Relaxed structures: TiCo2Al

In TiCo2Al, one Co atom in 16 was replaced by V, Cr or Mo. All runs used one cell of 32 atoms, in which the atoms and the lattice relaxed.

V substituting for Co in TiCo2Al (Fm-3m), 1 in 16, spin-polarized, relaxed in r2SCAN (doubtful):
{"group": "F-43m", "cell": {"a": 11.66}, "sites": [["Al", "16e", 0.1247, 0.1247, 0.3753], ["Al", "16e", 0.1279, 0.1279, 0.8721], ["Co", "4b", 0, 0, 0.5], ["Co", "4c", 0.25, 0.25, 0.25], ["Co", "4d", 0.25, 0.25, 0.75], ["Co", "24f", 0, 0, 0.2497], ["Co", "24g", 0, 0.25, 0.25], ["Ti", "16e", 0.1252, 0.1252, 0.6252], ["Ti", "16e", 0.1275, 0.1275, 0.1275], ["V", "4a", 0, 0, 0]]}

V substituting for Co in TiCo2Al (Fm-3m), 1 in 16, spin-polarized, relaxed in PBEsol:
{"group": "F-43m", "cell": {"a": 11.575}, "sites": [["Al", "16e", 0.1246, 0.1246, 0.3754], ["Al", "16e", 0.128, 0.128, 0.872], ["Co", "4b", 0, 0, 0.5], ["Co", "4c", 0.25, 0.25, 0.25], ["Co", "4d", 0.25, 0.25, 0.75], ["Co", "24f", 0, 0, 0.2494], ["Co", "24g", 0, 0.25, 0.25], ["Ti", "16e", 0.1247, 0.1247, 0.6247], ["Ti", "16e", 0.1272, 0.1272, 0.1272], ["V", "4a", 0, 0, 0]]}

Cr substituting for Co in TiCo2Al (Fm-3m), 1 in 16, spin-polarized, relaxed in r2SCAN:
{"group": "F-43m", "cell": {"a": 11.649}, "sites": [["Al", "16e", 0.1242, 0.1242, 0.3758], ["Al", "16e", 0.1277, 0.1277, 0.8723], ["Co", "4b", 0, 0, 0.5], ["Co", "4c", 0.25, 0.25, 0.25], ["Co", "4d", 0.25, 0.25, 0.75], ["Co", "24f", 0, 0, 0.2472], ["Co", "24g", 0.0001, 0.25, 0.25], ["Cr", "4a", 0, 0, 0], ["Ti", "16e", 0.1245, 0.1245, 0.6245], ["Ti", "16e", 0.1275, 0.1275, 0.1275]]}

Cr substituting for Co in TiCo2Al (Fm-3m), 1 in 16, spin-polarized, relaxed in PBEsol:
{"group": "F-43m", "cell": {"a": 11.528}, "sites": [["Al", "16e", 0.1256, 0.1256, 0.3744], ["Al", "16e", 0.1257, 0.1257, 0.8743], ["Co", "4b", 0, 0, 0.5], ["Co", "4c", 0.25, 0.25, 0.25], ["Co", "4d", 0.25, 0.25, 0.75], ["Co", "24f", 0, 0, 0.252], ["Co", "24g", 0.0006, 0.25, 0.75], ["Cr", "4a", 0, 0, 0], ["Ti", "16e", 0.1242, 0.1242, 0.1242], ["Ti", "16e", 0.125, 0.125, 0.625]]}

Mo substituting for Co in TiCo2Al (Fm-3m), 1 in 16, spin-polarized, relaxed in r2SCAN (doubtful):
{"group": "F-43m", "cell": {"a": 11.655}, "sites": [["Al", "16e", 0.1249, 0.1249, 0.3751], ["Al", "16e", 0.1273, 0.1273, 0.8727], ["Co", "4b", 0, 0, 0.5], ["Co", "4c", 0.25, 0.25, 0.25], ["Co", "4d", 0.25, 0.25, 0.75], ["Co", "24f", 0, 0, 0.2534], ["Co", "24g", 0.0003, 0.25, 0.75], ["Mo", "4a", 0, 0, 0], ["Ti", "16e", 0.1249, 0.1249, 0.6249], ["Ti", "16e", 0.1266, 0.1266, 0.1266]]}

Mo substituting for Co in TiCo2Al (Fm-3m), 1 in 16, spin-polarized, relaxed in PBEsol:
{"group": "F-43m", "cell": {"a": 11.577}, "sites": [["Al", "16e", 0.1249, 0.1249, 0.3751], ["Al", "16e", 0.1275, 0.1275, 0.8725], ["Co", "4b", 0, 0, 0.5], ["Co", "4c", 0.25, 0.25, 0.25], ["Co", "4d", 0.25, 0.25, 0.75], ["Co", "24f", 0, 0, 0.2533], ["Co", "24g", 0.0004, 0.25, 0.75], ["Mo", "4a", 0, 0, 0], ["Ti", "16e", 0.1245, 0.1245, 0.6245], ["Ti", "16e", 0.1264, 0.1264, 0.1264]]}
